Relaxed structures: Mn5FeSn2

A uniaxial stress strained Mn5FeSn2 along [010]. Positive strain is tensile. Indices refer to the conventional cell of the ordered crystal (Amm2). On the hexagonal axes of the simpler crystal in which Mn and Fe aren't told apart, [010] is of the type <11-20>. The atoms and the rest of the lattice relaxed, so that the only stress is the imposed one.

Mn5FeSn2 (Amm2), spin-polarized, relaxed in PBEsol:
{"group": "Amm2", "cell": {"a": 4.22, "b": 5.369, "c": 9.288}, "sites": [["Fe", "2b", 0.5, 0, 0.8496], ["Mn", "2a", 0, 0, 0.1513], ["Mn", "4d", 0, 0.2247, 0.9253], ["Mn", "4e", 0.5, 0.2254, 0.0744], ["Sn", "2a", 0, 0, 0.6671], ["Sn", "2b", 0.5, 0, 0.3327]]}

Mn5FeSn2 (Amm2), -2% uniaxial strain along [010], spin-polarized, relaxed in PBEsol:
{"group": "Amm2", "cell": {"a": 4.234, "b": 5.261, "c": 9.363}, "sites": [["Fe", "2b", 0.5, 0, 0.8499], ["Mn", "2a", 0, 0, 0.1511], ["Mn", "4d", 0, 0.2279, 0.9263], ["Mn", "4e", 0.5, 0.2286, 0.0733], ["Sn", "2a", 0, 0, 0.6699], ["Sn", "2b", 0.5, 0, 0.33]]}

Mn5FeSn2 (Amm2), -1% uniaxial strain along [010], spin-polarized, relaxed in PBEsol:
{"group": "Amm2", "cell": {"a": 4.228, "b": 5.315, "c": 9.325}, "sites": [["Fe", "2b", 0.5, 0, 0.8496], ["Mn", "2a", 0, 0, 0.1513], ["Mn", "4d", 0, 0.2262, 0.9258], ["Mn", "4e", 0.5, 0.2269, 0.0738], ["Sn", "2a", 0, 0, 0.6684], ["Sn", "2b", 0.5, 0, 0.3314]]}

Mn5FeSn2 (Amm2), +1% uniaxial strain along [010], spin-polarized, relaxed in PBEsol:
{"group": "Amm2", "cell": {"a": 4.213, "b": 5.423, "c": 9.252}, "sites": [["Fe", "2b", 0.5, 0, 0.8496], ["Mn", "2a", 0, 0, 0.1512], ["Mn", "4d", 0, 0.2232, 0.9248], ["Mn", "4e", 0.5, 0.224, 0.0749], ["Sn", "2a", 0, 0, 0.6658], ["Sn", "2b", 0.5, 0, 0.334]]}

Mn5FeSn2 (Amm2), +2% uniaxial strain along [010], spin-polarized, relaxed in PBEsol:
{"group": "Amm2", "cell": {"a": 4.205, "b": 5.476, "c": 9.217}, "sites": [["Fe", "2b", 0.5, 0, 0.8496], ["Mn", "2a", 0, 0, 0.151], ["Mn", "4d", 0, 0.2216, 0.9243], ["Mn", "4e", 0.5, 0.2226, 0.0755], ["Sn", "2a", 0, 0, 0.6644], ["Sn", "2b", 0.5, 0, 0.3354]]}

Mn5FeSn2 (Amm2), +2% uniaxial strain along [010], other dimensions held, spin-polarized, relaxed in PBEsol:
{"group": "Amm2", "cell": {"a": 4.22, "b": 5.476, "c": 9.288}, "sites": [["Fe", "2b", 0.5, 0, 0.8502], ["Mn", "2a", 0, 0, 0.1508], ["Mn", "4d", 0, 0.2216, 0.925], ["Mn", "4e", 0.5, 0.2226, 0.0747], ["Sn", "2a", 0, 0, 0.6653], ["Sn", "2b", 0.5, 0, 0.3345]]}
